Relaxed structures: SnZnSeTe

In SnZnSeTe, one Sn atom in 8 (3-fold site) was replaced by Al or Cu. All runs used one cell of 32 atoms, in which the atoms and the lattice relaxed.

SnZnSeTe (P3m1), relaxed in rev-vdW-DF2 (VASP):
{"group": "P3m1", "cell": {"a": 4.153, "c": 16.23}, "sites": [["Se", "1a", 0, 0, 0.1048], ["Se", "1c", "2/3", "1/3", 0.6275], ["Sn", "1a", 0, 0, 0.8075], ["Sn", "1c", "2/3", "1/3", 0.1891], ["Te", "1a", 0, 0, 0.413], ["Te", "1c", "2/3", "1/3", 0.9132], ["Zn", "1a", 0, 0, 0.5884], ["Zn", "1c", "2/3", "1/3", 0.3566]]}

Al substituting for Sn (3-fold site) in SnZnSeTe (P3m1), 1 in 8, relaxed in rev-vdW-DF2 (VASP):
{"group": "P3m1", "cell": {"a": 8.302, "c": 16.227}, "sites": [["Al", "1a", 0, 0, 0.1098], ["Se", "1a", 0, 0, 0.8977], ["Se", "1c", "2/3", "1/3", 0.3748], ["Se", "3d", 0.1672, 0.3344, 0.3708], ["Se", "3d", 0.5019, 0.0038, 0.8956], ["Sn", "1c", "2/3", "1/3", 0.8101], ["Sn", "3d", 0.1669, 0.3338, 0.8131], ["Sn", "3d", 0.5056, 0.0111, 0.2056], ["Te", "1a", 0, 0, 0.5847], ["Te", "1c", "2/3", "1/3", 0.0925], ["Te", "3d", 0.0019, 0.5009, 0.5885], ["Te", "3d", 0.1774, 0.3548, 0.0899], ["Zn", "1a", 0, 0, 0.4088], ["Zn", "1c", "2/3", "1/3", 0.6434], ["Zn", "3d", 0.0032, 0.5016, 0.4168], ["Zn", "3d", 0.1648, 0.3296, 0.6459]]}

Cu substituting for Sn (3-fold site) in SnZnSeTe (P3m1), 1 in 8, spin-polarized, relaxed in rev-vdW-DF2 (VASP):
{"group": "P3m1", "cell": {"a": 8.257, "c": 16.267}, "sites": [["Cu", "1a", 0, 0, 0.111], ["Se", "1a", 0, 0, 0.8971], ["Se", "1c", "2/3", "1/3", 0.3779], ["Se", "3d", 0.1679, 0.3357, 0.373], ["Se", "3d", 0.5007, 0.0014, 0.8998], ["Sn", "1c", "2/3", "1/3", 0.8121], ["Sn", "3d", 0.1679, 0.3357, 0.8139], ["Sn", "3d", 0.5054, 0.0108, 0.1982], ["Te", "1a", 0, 0, 0.5877], ["Te", "1c", "2/3", "1/3", 0.0832], ["Te", "3d", 0.0009, 0.5005, 0.5899], ["Te", "3d", 0.1748, 0.3495, 0.089], ["Zn", "1a", 0, 0, 0.4068], ["Zn", "1c", "2/3", "1/3", 0.6457], ["Zn", "3d", 0.0016, 0.5008, 0.4154], ["Zn", "3d", 0.1658, 0.3316, 0.647]]}
